Relaxed structures: Ti2TaAl5

In Ti2TaAl5, every Ta atom was replaced by Nb, Mo or W. Each began in the structure of Ti2TaAl5, and the atoms and the lattice relaxed within its symmetry.

Ti2TaAl5 (P4/mmm), relaxed in RPBE (VASP):
{"group": "P4/mmm", "cell": {"a": 3.969, "c": 8.376}, "sites": [["Al", "1a", 0, 0, 0], ["Al", "4i", 0, 0.5, 0.2519], ["Ta", "1d", 0.5, 0.5, 0.5], ["Ti", "1b", 0, 0, 0.5], ["Ti", "1c", 0.5, 0.5, 0]]}

Ti2TaAl5 (P4/mmm), relaxed in r2SCAN (our DFT code):
{"group": "P4/mmm", "cell": {"a": 3.921, "c": 8.284}, "sites": [["Al", "1a", 0, 0, 0], ["Al", "4i", 0, 0.5, 0.2509], ["Ta", "1d", 0.5, 0.5, 0.5], ["Ti", "1b", 0, 0, 0.5], ["Ti", "1c", 0.5, 0.5, 0]]}

Ti2NbAl5 (P4/mmm), relaxed in RPBE (VASP):
{"group": "P4/mmm", "cell": {"a": 3.969, "c": 8.37}, "sites": [["Al", "1a", 0, 0, 0], ["Al", "4i", 0, 0.5, 0.251], ["Nb", "1d", 0.5, 0.5, 0.5], ["Ti", "1b", 0, 0, 0.5], ["Ti", "1c", 0.5, 0.5, 0]]}

Ti2NbAl5 (P4/mmm), relaxed in r2SCAN (our DFT code):
{"group": "P4/mmm", "cell": {"a": 3.923, "c": 8.285}, "sites": [["Al", "1a", 0, 0, 0], ["Al", "4i", 0, 0.5, 0.2497], ["Nb", "1d", 0.5, 0.5, 0.5], ["Ti", "1b", 0, 0, 0.5], ["Ti", "1c", 0.5, 0.5, 0]]}

Ti2MoAl5 (P4/mmm), relaxed in RPBE (VASP):
{"group": "P4/mmm", "cell": {"a": 3.932, "c": 8.297}, "sites": [["Al", "1a", 0, 0, 0], ["Al", "4i", 0, 0.5, 0.2534], ["Mo", "1d", 0.5, 0.5, 0.5], ["Ti", "1b", 0, 0, 0.5], ["Ti", "1c", 0.5, 0.5, 0]]}

Ti2MoAl5 (P4/mmm), relaxed in r2SCAN (our DFT code):
{"group": "P4/mmm", "cell": {"a": 3.886, "c": 8.205}, "sites": [["Al", "1a", 0, 0, 0], ["Al", "4i", 0, 0.5, 0.2524], ["Mo", "1d", 0.5, 0.5, 0.5], ["Ti", "1b", 0, 0, 0.5], ["Ti", "1c", 0.5, 0.5, 0]]}

Ti2WAl5 (P4/mmm), relaxed in RPBE (VASP):
{"group": "P4/mmm", "cell": {"a": 3.935, "c": 8.298}, "sites": [["Al", "1a", 0, 0, 0], ["Al", "4i", 0, 0.5, 0.2547], ["Ti", "1b", 0, 0, 0.5], ["Ti", "1c", 0.5, 0.5, 0], ["W", "1d", 0.5, 0.5, 0.5]]}

Ti2WAl5 (P4/mmm), relaxed in r2SCAN (our DFT code):
{"group": "P4/mmm", "cell": {"a": 3.889, "c": 8.202}, "sites": [["Al", "1a", 0, 0, 0], ["Al", "4i", 0, 0.5, 0.2537], ["Ti", "1b", 0, 0, 0.5], ["Ti", "1c", 0.5, 0.5, 0], ["W", "1d", 0.5, 0.5, 0.5]]}
